La2Ni2SiAs (P-6m2)

La2Ni2SiAs was built from La2Ni2GeAs (P-6m2) by replacing Ge by Si.

How was it computed?
The DFT code relaxed the cell in r2SCAN, with the DFT code's soft PAW datasets, plane waves to 500 eV, Gaussian smearing of 0.1 eV. A copy was also relaxed with the hybrid HSE06.

Computing times, on virtual CPUs of a shared AMD EPYC server
Method | k-points | One run
r2SCAN | 11×11×5 | 56 s on 1 CPU
HSE06 | 9×9×4 | 74 s on 4 CPUs
PBEsol+DMFT (w2dynamics) | 12×12×6 | not given
One run is the wall time to compute the 6-atom cell from scratch, at fixed geometry with those k-points, plus any analysis of its bands, orbitals and charges, which differs between methods. DMFT's k-points and times are for primitive cells, which can have fewer atoms, and one run covers its bands and all the iterations of its loop.

The properties listed below are for a state with no moment on Ni. The plasma energy is the unscreened one, from the bands' slopes on the Fermi surface, which was sampled on a fine grid of its own, and not on the k-mesh. It is not the plasmon's energy, which is shifted by transitions between bands. Among metals that have been measured, Drude fits to optical data mostly come within 10% of such values for simple and noble metals. They are up to about 40% lower for transition metals and their compounds, and lower still for strongly correlated ones. The mean over directions is a root mean square, and can be far from the value in any one direction: here the values in the basal plane and along c differ by a factor of up to 5.2. In so anisotropic a metal, the value for the direction that conducts least is rough, and can be off twofold or more. The resistivity is only the part that phonons cause in a perfect, ordered crystal, by the Boltzmann equation with harmonic phonons and no thermal expansion. In tests, half of 74 compounds measured 1.1 to 2 times r2SCAN's value, or 1.2 to 2.1 times PBEsol's, in part from their defects. A quarter measured more, carbides often several times as much, and a few about a third less than was computed. The mean over directions is the inverse of the mean conductivity, and is near a polycrystal's value. HSE06 tends to make a metal's bands too wide and its moments too large, so a GGA is often nearer to measurement.

Where are the atoms?
The crystal is hexagonal (P-6m2). Its primitive cell in JSON:
{"lattice_angstrom": [[4.1044, 0.0, 0.0], [-2.0522, 3.5545, 0.0], [0.0, 0.0, 8.4809]], "species": ["Ni", "Ni", "Si", "As", "La", "La"], "fractional": [[0.3333, 0.6667, 0.0], [0.6667, 0.3333, 0.5], [0.3333, 0.6667, 0.5], [0.6667, 0.3333, 0.0], [0.0, 0.0, 0.2522], [0.0, 0.0, 0.7478]]}

What is known of its stability?
At 0 K, r2SCAN finds no imaginary vibration in a supercell of 192 atoms.

What does the calculation predict?
Property | r2SCAN | HSE06
Formation energy (eV/atom) | −0.958 | −0.989
Volume per atom (Å³) | 20.62 | 20.51
Resistivity from phonons at 300 K (mean over directions), in μΩ cm | 36.6 | n/a
Drude plasma energy (mean over directions), in eV | 2.98 | n/a

It has no band gap in r2SCAN. It has none in HSE06 either. Dynamical mean-field theory (PBEsol+DMFT in w2dynamics; U = 8.5 eV and J = 0.93 eV on Ni d; a static U of 2 eV on As p; no 4f states) describes the paramagnet at 600 K. Such results depend on U and J, and some true Mott insulators stay metals. The paramagnet is a Fermi liquid. It has a mass enhancement of 1.2 and no large unscreened d moment.